Relaxed structures: MgSnAs2

Films of MgSnAs2 with (110) faces were cut to different thicknesses. Each has the bulk's composition, and bare surfaces. The in-plane lattice was held at the bulk's, and all atoms relaxed.

The (110) surface of MgSnAs2 (I-42d), 4.3 Å film, relaxed in r2SCAN (VASP):
8
Lattice="7.3543 -0.0062 0 -2.3093 6.9823 0 0 0 15.1548" pbc="T T F"
As 1.132 4.473 6.088
As 5.927 1.04 6.46
Sn 1.472 6.71 7.157
Mg -0.858 3.476 7.415
Mg 2.82 3.473 7.74
Sn -2.205 6.713 7.998
As 2.25 1.043 8.695
As 4.809 4.47 9.067

The (110) surface of MgSnAs2 (I-42d), 4.3 Å film, relaxed in PBEsol (VASP):
8
Lattice="7.3447 0.0003 0 -2.3002 6.9753 0 0 0 15.1548" pbc="T T F"
As 1.126 4.475 6.064
As 5.902 1.054 6.456
Sn 1.472 6.697 7.178
Mg -0.822 3.468 7.463
Mg 2.85 3.468 7.692
Sn -2.2 6.697 7.976
As 2.23 1.054 8.698
As 4.798 4.475 9.091

The (110) surface of MgSnAs2 (I-42d), 6.5 Å film, relaxed in r2SCAN (VASP):
12
Lattice="7.3543 -0.0062 0 -2.3093 6.9823 0 0 0 17.307" pbc="T T F"
As 1.321 4.338 6.198
As 6.146 0.796 6.349
Mg -1.015 3.398 6.874
Sn 1.505 6.732 6.871
As 2.337 1.054 8.575
Sn 7.227 0.085 8.654
Mg 2.211 3.713 8.654
As 4.776 4.426 8.732
Sn -0.877 3.438 10.436
Mg 1.5 6.875 10.433
As 6.214 0.89 10.958
As 1.339 4.363 11.109

The (110) surface of MgSnAs2 (I-42d), 6.5 Å film, relaxed in PBEsol (VASP):
12
Lattice="7.3447 0.0003 0 -2.3002 6.9753 0 0 0 17.307" pbc="T T F"
As 1.339 4.336 6.18
As 6.146 0.788 6.342
Mg -0.991 3.382 6.909
Sn 1.511 6.732 6.882
As 2.328 1.078 8.567
Sn 7.212 0.096 8.654
Mg 2.168 3.744 8.654
As 4.75 4.427 8.74
Sn -0.876 3.432 10.425
Mg 1.523 6.857 10.398
As 6.221 0.892 10.965
As 1.346 4.346 11.127

The (110) surface of MgSnAs2 (I-42d), 8.6 Å film, relaxed in r2SCAN (VASP):
16
Lattice="7.3543 -0.0062 0 -2.3093 6.9823 0 0 0 19.4593" pbc="T T F"
As 1.361 4.381 6.147
As 6.147 0.801 6.348
Mg -0.904 3.383 6.928
Sn 1.543 6.721 6.998
Mg 2.373 3.647 8.475
Sn 7.255 0.057 8.598
As 2.362 1.006 8.705
As 4.875 4.413 8.688
As 6.03 0.922 10.772
As 1.207 4.497 10.755
Sn 6.101 3.549 10.861
Mg 3.527 0.156 10.985
Sn 2.697 3.23 12.461
Mg -2.059 6.875 12.532
As 4.992 4.292 13.112
As 2.515 0.89 13.312

The (110) surface of MgSnAs2 (I-42d), 8.6 Å film, relaxed in PBEsol (VASP):
16
Lattice="7.3447 0.0003 0 -2.3002 6.9753 0 0 0 19.4593" pbc="T T F"
As 1.377 4.389 6.125
As 6.141 0.794 6.34
Mg -0.871 3.367 6.964
Sn 1.551 6.718 7.03
Mg 2.357 3.659 8.465
Sn 7.237 0.061 8.598
As 2.348 1.018 8.719
As 4.862 4.41 8.693
As 1.198 4.505 10.74
As 6.012 0.923 10.766
Sn 6.087 3.548 10.861
Mg 3.507 0.172 10.994
Sn 2.701 3.23 12.429
Mg -2.021 6.854 12.496
As 4.991 4.282 13.12
As 2.527 0.901 13.335

The (110) surface of MgSnAs2 (I-42d), 10.8 Å film, relaxed in r2SCAN (VASP):
20
Lattice="7.3543 -0.0062 0 -2.3093 6.9823 0 0 0 21.6115" pbc="T T F"
As 1.403 4.347 6.127
As 6.182 0.796 6.411
Mg -0.873 3.391 6.917
Sn 1.57 6.687 6.964
Mg 2.395 3.632 8.482
As 2.382 1.004 8.635
Sn 7.274 0.065 8.678
As 4.888 4.424 8.661
As 1.242 4.411 10.738
Mg 3.576 0.07 10.806
Sn 6.109 3.55 10.806
As 6.077 0.921 10.874
Sn 2.43 3.542 12.933
As 2.315 0.911 12.976
As 4.896 4.436 12.951
Mg 7.178 0.07 13.129
Sn 1.708 6.879 14.648
Mg -0.972 3.255 14.694
As 1.393 4.35 15.2
As 6.188 0.788 15.485

The (110) surface of MgSnAs2 (I-42d), 10.8 Å film, relaxed in PBEsol (VASP):
20
Lattice="7.3447 0.0003 0 -2.3002 6.9753 0 0 0 21.6115" pbc="T T F"
As 1.429 4.359 6.097
As 6.182 0.798 6.422
Mg -0.829 3.386 6.953
Sn 1.579 6.688 6.993
Mg 2.388 3.653 8.464
As 2.374 1.025 8.643
Sn 7.261 0.076 8.695
As 4.882 4.431 8.659
As 1.238 4.408 10.723
Mg 3.571 0.074 10.806
Sn 6.097 3.558 10.806
As 6.068 0.931 10.889
Sn 2.424 3.544 12.917
As 2.292 0.912 12.968
As 4.888 4.439 12.952
Mg 7.146 0.076 13.147
Sn 1.71 6.869 14.618
Mg -0.953 3.214 14.659
As 1.401 4.342 15.19
As 6.175 0.766 15.514
